Relaxed structures: RhRu2

Films of RhRu2 were cut with (0001), (10-10) or (10-11) faces. Each has the bulk's composition, and bare surfaces. Indices refer to the conventional cell of the ordered crystal (P-3m1). On the cubic axes of the simpler crystal in which Ru and Rh aren't told apart, (0001) is of the type {111}, (10-10) is of the type {211} and (10-11) is of the type {511}. The in-plane lattice was held at the bulk's, and all atoms relaxed.

The (0001) surface of RhRu2 (P-3m1), 13.2 Å film, relaxed in PBE (VASP):
6
Lattice="2.6966 0 0 -1.3483 2.3353 0 0 0 24.1174" pbc="T T F"
Ru 0 1.557 6.594
Rh 0 0 8.735
Ru 1.348 0.778 10.989
Ru 0 1.557 13.129
Rh 0 0 15.382
Ru 1.348 0.778 17.524

The (10-10) surface of RhRu2 (P-3m1), 11.7 Å film, relaxed in PBE (VASP):
15
Lattice="2.6966 0 0 0 6.6165 0 0 0 23.9074" pbc="T T F"
Ru 0 2.208 6.664
Rh 1.348 0.001 7.333
Ru 0 4.371 8.044
Ru 1.348 2.224 8.849
Rh 0 6.607 9.644
Ru 1.348 4.356 10.345
Ru 0 2.243 11.201
Rh 1.348 0 11.954
Ru 0 4.373 12.706
Ru 1.348 2.261 13.562
Rh 0 0.01 14.263
Ru 1.348 4.393 15.058
Ru 0 2.246 15.863
Rh 1.348 6.615 16.574
Ru 0 4.408 17.243

The (10-11) surface of RhRu2 (P-3m1), 11.0 Å film, relaxed in PBE (VASP):
15
Lattice="2.6966 0 0 -1.3483 7.0166 0 0 0 23.2584" pbc="T T F"
Ru 0 5.166 6.658
Rh 1.348 0.786 7.295
Ru 1.348 3.413 7.949
Ru 1.348 5.971 8.669
Rh 0 1.554 9.429
Ru 0 4.182 10.124
Ru 0 6.718 10.961
Rh 1.348 2.332 11.629
Ru 1.348 4.962 12.297
Ru 0 0.482 13.135
Rh 0 3.11 13.829
Ru 0 5.71 14.589
Ru 1.348 1.251 15.31
Rh 1.348 3.878 15.964
Ru 1.348 6.514 16.601
